Relaxed structures: Ir

In pure Ir, a fraction x of the Ir atoms was replaced by Cu. Every composition used one cell of 4 atoms, and the atoms and the lattice relaxed.

CuIr3 (Pm-3m), relaxed in PW91 (SIESTA):
{"group": "Pm-3m", "cell": {"a": 3.83}, "sites": [["Cu", "1a", 0, 0, 0], ["Ir", "3c", 0, 0.5, 0.5]]}

Cu3Ir (Pm-3m), relaxed in PW91 (SIESTA):
{"group": "Pm-3m", "cell": {"a": 3.695}, "sites": [["Cu", "3d", 0, 0, 0.5], ["Ir", "1b", 0.5, 0.5, 0.5]]}

Cu (Fm-3m), relaxed in PW91 (SIESTA):
{"group": "Fm-3m", "cell": {"a": 3.617}, "sites": [["Cu", "4a", 0, 0, 0]]}
